Relaxed structures: NaGaIn2Cl6

In NaGaIn2Cl6, every Cl atom was replaced by F, Br or I. Each began in the structure of NaGaIn2Cl6, and the atoms and the lattice relaxed within its symmetry.

NaGaIn2Cl6 (R-3), relaxed in LDA (Quantum ESPRESSO):
{"group": "R-3", "cell": {"a": 7.194, "c": 15.83}, "sites": [["Cl", "18f", 0.0379, 0.4494, 0.7525], ["Ga", "3a", 0, 0, 0], ["In", "6c", 0, 0, 0.2432], ["Na", "3b", 0, 0, 0.5]]}

NaGaIn2Cl6 (R-3), relaxed in mBEEF (VASP):
{"group": "R-3", "cell": {"a": 7.37, "c": 17.094}, "sites": [["Cl", "18f", 0.0344, 0.4656, 0.7471], ["Ga", "3a", 0, 0, 0], ["In", "6c", 0, 0, 0.2399], ["Na", "3b", 0, 0, 0.5]]}

NaGaIn2F6 (started in R-3m), relaxed in PBEsol (our DFT code):
{"group": "Fm-3m", "cell": {"a": 8.39}, "sites": [["F", "24e", 0, 0, 0.2723], ["Ga", "4b", 0, 0, 0.5], ["In", "8c", 0.25, 0.25, 0.25], ["Na", "4a", 0, 0, 0]]}

NaGaIn2F6 (R-3m), relaxed in r2SCAN+SOC (our DFT code):
{"group": "R-3m", "cell": {"a": 5.935, "c": 14.548}, "sites": [["F", "18h", 0.0307, 0.5153, 0.7422], ["Ga", "3a", 0, 0, 0], ["In", "6c", 0, 0, 0.2501], ["Na", "3b", 0, 0, 0.5]]}

NaGaIn2F6 (R-3m), relaxed in HSE06 (VASP):
{"group": "R-3m", "cell": {"a": 6.012, "c": 14.721}, "sites": [["F", "18h", 0.0331, 0.5165, 0.7418], ["Ga", "3a", 0, 0, 0], ["In", "6c", 0, 0, 0.25], ["Na", "3b", 0, 0, 0.5]]}

NaGaIn2F6 (R-3m), relaxed in LDA (SIESTA):
{"group": "R-3m", "cell": {"a": 5.81, "c": 14.236}, "sites": [["F", "18h", 0.0251, 0.5125, 0.7437], ["Ga", "3a", 0, 0, 0], ["In", "6c", 0, 0, 0.2501], ["Na", "3b", 0, 0, 0.5]]}

NaGaIn2Br6 (R-3), relaxed in PBEsol (our DFT code):
{"group": "R-3", "cell": {"a": 7.826, "c": 16.942}, "sites": [["Br", "18f", 0.0429, 0.4406, 0.7535], ["Ga", "3a", 0, 0, 0], ["In", "6c", 0, 0, 0.2343], ["Na", "3b", 0, 0, 0.5]]}

NaGaIn2Br6 (R-3), relaxed in r2SCAN+SOC (our DFT code):
{"group": "R-3", "cell": {"a": 7.835, "c": 17.505}, "sites": [["Br", "18f", 0.0385, 0.4473, 0.7512], ["Ga", "3a", 0, 0, 0], ["In", "6c", 0, 0, 0.2317], ["Na", "3b", 0, 0, 0.5]]}

NaGaIn2Br6 (R-3), relaxed in HSE06 (VASP):
{"group": "R-3", "cell": {"a": 7.893, "c": 17.752}, "sites": [["Br", "18f", 0.041, 0.4486, 0.75], ["Ga", "3a", 0, 0, 0], ["In", "6c", 0, 0, 0.2291], ["Na", "3b", 0, 0, 0.5]]}

NaGaIn2Br6 (R-3), relaxed in LDA (SIESTA):
{"group": "R-3", "cell": {"a": 7.718, "c": 16.237}, "sites": [["Br", "18f", 0.0409, 0.436, 0.7566], ["Ga", "3a", 0, 0, 0], ["In", "6c", 0, 0, 0.2489], ["Na", "3b", 0, 0, 0.5]]}

NaGaIn2I6 (R-3), relaxed in PBEsol (our DFT code):
{"group": "R-3", "cell": {"a": 8.445, "c": 18.215}, "sites": [["Ga", "3a", 0, 0, 0], ["I", "18f", 0.041, 0.4288, 0.755], ["In", "6c", 0, 0, 0.2247], ["Na", "3b", 0, 0, 0.5]]}

NaGaIn2I6 (R-3), relaxed in LDA (Quantum ESPRESSO):
{"group": "R-3", "cell": {"a": 8.304, "c": 17.614}, "sites": [["Ga", "3a", 0, 0, 0], ["I", "18f", 0.0388, 0.4274, 0.7567], ["In", "6c", 0, 0, 0.2314], ["Na", "3b", 0, 0, 0.5]]}

NaGaIn2I6 (R-3), relaxed in r2SCAN+SOC (our DFT code):
{"group": "R-3", "cell": {"a": 8.503, "c": 19.048}, "sites": [["Ga", "3a", 0, 0, 0], ["I", "18f", 0.0369, 0.4324, 0.752], ["In", "6c", 0, 0, 0.219], ["Na", "3b", 0, 0, 0.5]]}

NaGaIn2I6 (R-3), relaxed in mBEEF (VASP):
{"group": "R-3", "cell": {"a": 8.513, "c": 19.609}, "sites": [["Ga", "3a", 0, 0, 0], ["I", "18f", 0.0357, 0.4335, 0.7492], ["In", "6c", 0, 0, 0.2141], ["Na", "3b", 0, 0, 0.5]]}

NaGaIn2I6 (R-3), relaxed in HSE06 (VASP):
{"group": "R-3", "cell": {"a": 8.542, "c": 19.148}, "sites": [["Ga", "3a", 0, 0, 0], ["I", "18f", 0.0409, 0.434, 0.7512], ["In", "6c", 0, 0, 0.2184], ["Na", "3b", 0, 0, 0.5]]}

NaGaIn2Br6 (R-3), held on the lattice of NaGaIn2Cl6, relaxed in r2SCAN (our DFT code):
{"group": "R-3", "cell": {"a": 7.325, "c": 16.777}, "sites": [["Br", "18f", 0.0237, 0.4416, 0.7514], ["Ga", "3a", 0, 0, 0], ["In", "6c", 0, 0, 0.2522], ["Na", "3b", 0, 0, 0.5]]}

NaGaIn2Br6 (R-3), held on the lattice of NaGaIn2Cl6, relaxed in PBEsol (our DFT code):
{"group": "R-3", "cell": {"a": 7.339, "c": 16.344}, "sites": [["Br", "18f", 0.0289, 0.436, 0.754], ["Ga", "3a", 0, 0, 0], ["In", "6c", 0, 0, 0.2553], ["Na", "3b", 0, 0, 0.5]]}

NaGaIn2Br6 (R-3), held on the lattice of NaGaIn2Cl6, relaxed in r2SCAN+SOC (our DFT code):
{"group": "R-3", "cell": {"a": 7.326, "c": 16.775}, "sites": [["Br", "18f", 0.0238, 0.4414, 0.7514], ["Ga", "3a", 0, 0, 0], ["In", "6c", 0, 0, 0.2523], ["Na", "3b", 0, 0, 0.5]]}

NaGaIn2Br6 (R-3), held on the lattice of NaGaIn2Cl6, relaxed in HSE06 (VASP):
{"group": "R-3", "cell": {"a": 7.385, "c": 16.99}, "sites": [["Br", "18f", 0.0254, 0.4439, 0.7506], ["Ga", "3a", 0, 0, 0], ["In", "6c", 0, 0, 0.2505], ["Na", "3b", 0, 0, 0.5]]}

NaGaIn2Br6 (R-3), held on the lattice of NaGaIn2Cl6, relaxed in LDA (SIESTA):
{"group": "R-3", "cell": {"a": 7.214, "c": 15.842}, "sites": [["Br", "18f", 0.0283, 0.4324, 0.7565], ["Ga", "3a", 0, 0, 0], ["In", "6c", 0, 0, 0.2635], ["Na", "3b", 0, 0, 0.5]]}
